Magnetic moments of DyCo4P2 (P42/mnm)

The starting structure is that of ScFe4P2 (P42/mnm), with Sc replaced by Dy, and Fe replaced by Co.

Method
VASP relaxed the atoms and the lattice in PBE, with PBE PAW potentials (P, Co, Dy_3), a 520 eV cutoff, Gaussian smearing of 0.1 eV and 4×4×8 k-points along the computed cell's own vectors. The spins are collinear and spin–orbit coupling is left out, so no moment has an orbital part. An atom's moment is the part within a sphere round it, so the atoms' moments needn't add up to the cell's. In a test, a search of spin orders like the one below ended with antiparallel spins for three in four known antiferromagnets, and with parallel ones for seven in eight ferromagnets.

Computing times, on virtual CPUs of a shared Intel Xeon server
Method | k-points | Work | Runs | Total CPU time
PBE (VASP) | 4×4×8 | 1 cell of 14 atoms, relaxed | 5 | 5.3 h
A total includes any relaxation, mostly from another method's geometry, and further runs for band edges, spin states, other properties or references, whose cells and meshes can differ.

The 4f electrons of Dy are frozen in the core, as in Dy³⁺, so no computed moment includes theirs. By Hund's rules the free ion has 10 μB, from spin and orbit together, and a crystal's field can lower that. The PBE formation energy is against the pure elements, each relaxed by the same method, and has no fitted corrections. In a test on known compounds, such values lay typically 0.05 eV per atom from measured enthalpies, and over 0.18 in one case of ten. It doesn't show whether the crystal is stable against other compounds.

Structure
The crystal is tetragonal, P42/mnm (No. 136), with a = 7.060 Å, c = 3.539 Å. These and the sites are of the conventional cell, and the computed one has 14 atoms.

Element | Site | Position | Spin moment in PBE, without the 4f electrons of Dy (μB)
P | 4g | 0.2239, 0.7761, 0 | 0.00
Co | 8i | 0.0800, 0.3400, 0 | 0.44
Dy | 2b | 0, 0, 1/2 | −0.03

Results
Property | Method and value
Net spin moment of the 14-atom cell, without the 4f electrons of Dy | PBE gives 3.40 μB
Formation energy | PBE gives −0.763 eV/atom
Volume | PBE gives 12.60 Å³ per atom

In PBE the state given has parallel spins, and no gap or one of under 0.1 eV. Its spins started with sizes of 2.5 μB on Co. The crystal was first relaxed from a start with parallel spins, and two other patterns of signs were then tried at that geometry. The first state is the one given. The nearest other had antiparallel spins that cancel, and lay within 1 meV per atom of Co of it, above or below. So small a difference leaves the true order open. The relaxation kept the symmetry of the atoms and their starting spins. Any distortions of under 0.02 Å were then averaged out.